Computed properties of HfRh2Cu (Fm-3m)

HfRh2Cu was modelled from NbRh2Cu (Fm-3m) by replacing Nb by Hf.

The geometry is from r2SCAN (our DFT code, 500 eV cutoff) under symmetry constraints. Values from the hybrid HSE06 (our DFT code) follow a separate relaxation.

Computing times, on virtual CPUs of a shared AMD EPYC server
Method | k-points | One run
r2SCAN (our DFT code) | 11×11×11 | 32 s on 1 CPU
r2SCAN (VASP) | 11×11×11 | not given
r2SCAN-L (VASP) | 11×11×11 | not given
r2SCAN+D3(BJ) (our DFT code) | 11×11×11 | 34 s on 1 CPU
HSE06 (our DFT code) | 9×9×9 | 64 s on 6 CPUs
HISS+SOC (our DFT code) | 9×9×9 | 74 s on 16 CPUs
PBEsol+DMFT (w2dynamics) | 16×16×16 | not given
One run is the wall time to compute the 4-atom cell from scratch, at fixed geometry with those k-points, plus any analysis of its bands, orbitals and charges, which differs between methods. DMFT's k-points and times are for primitive cells, which can have fewer atoms, and one run covers its bands and all the iterations of its loop.

The plasma energy is the unscreened one, from the bands' slopes on the Fermi surface, which was sampled on a fine grid of its own, and not on the k-mesh. It is not the plasmon's energy, which is shifted by transitions between bands. Among metals that have been measured, Drude fits to optical data mostly come within 10% of such values for simple and noble metals. They are up to about 40% lower for transition metals and their compounds, and lower still for strongly correlated ones. Spin-orbit coupling can matter with Hf: in tests on metals with 5d elements, it lowered the plasma energy by 5% typically and 17% at most. The product ρλ of resistivity and mean free path follows from the Fermi surface alone, which was sampled on a fine grid of its own, and not on the k-mesh. It assumes one mean free path λ for all electrons, and gives neither ρ nor λ by itself. The smaller it is, the less resistivity a thin film's or wire's surfaces add. As a guide to real films it is rough: among metals that have been measured, fits to resistivity against thickness match it for some, and are larger for most, at times tenfold. Spin-orbit coupling can matter with Hf: in tests on W and Pt, it raised ρλ by 10 to 25%. HSE06 tends to make a metal's bands too wide and its moments too large, so a GGA is often nearer to measurement.

data_HfRh2Cu
_symmetry_space_group_name_H-M 'Fm-3m'
_symmetry_Int_Tables_number 225
_cell_length_a 6.189
_cell_length_b 6.189
_cell_length_c 6.189
_cell_angle_alpha 90
_cell_angle_beta 90
_cell_angle_gamma 90
loop_
_atom_site_label
_atom_site_fract_x
_atom_site_fract_y
_atom_site_fract_z
Cu1 0 0 0.5
Hf1 0 0 0
Rh1 0.25 0.25 0.25

At 0 K, PBEsol in our DFT code finds no imaginary vibration in a supercell of 256 atoms.

Formation energy (eV/atom): r2SCAN gives −0.636, HSE06 gives −0.774
Volume per atom (Å³): r2SCAN gives 14.81, HSE06 gives 14.88
Drude plasma energy (mean over directions), in eV: r2SCAN gives 4.57
Resistivity times mean free path, ρλ (mean over directions), in 10⁻¹⁶ Ω m²: r2SCAN gives 10.5

It has no band gap in r2SCAN. It has none in HSE06 or HISS+SOC either. Dynamical mean-field theory (PBEsol+DMFT in w2dynamics; U = 4.5 eV and J = 0.67 eV on Rh d) describes the paramagnet at 600 K. Such results depend on U and J. The paramagnet is a Fermi liquid. It has a mass enhancement of 1.1 and no large unscreened d moment.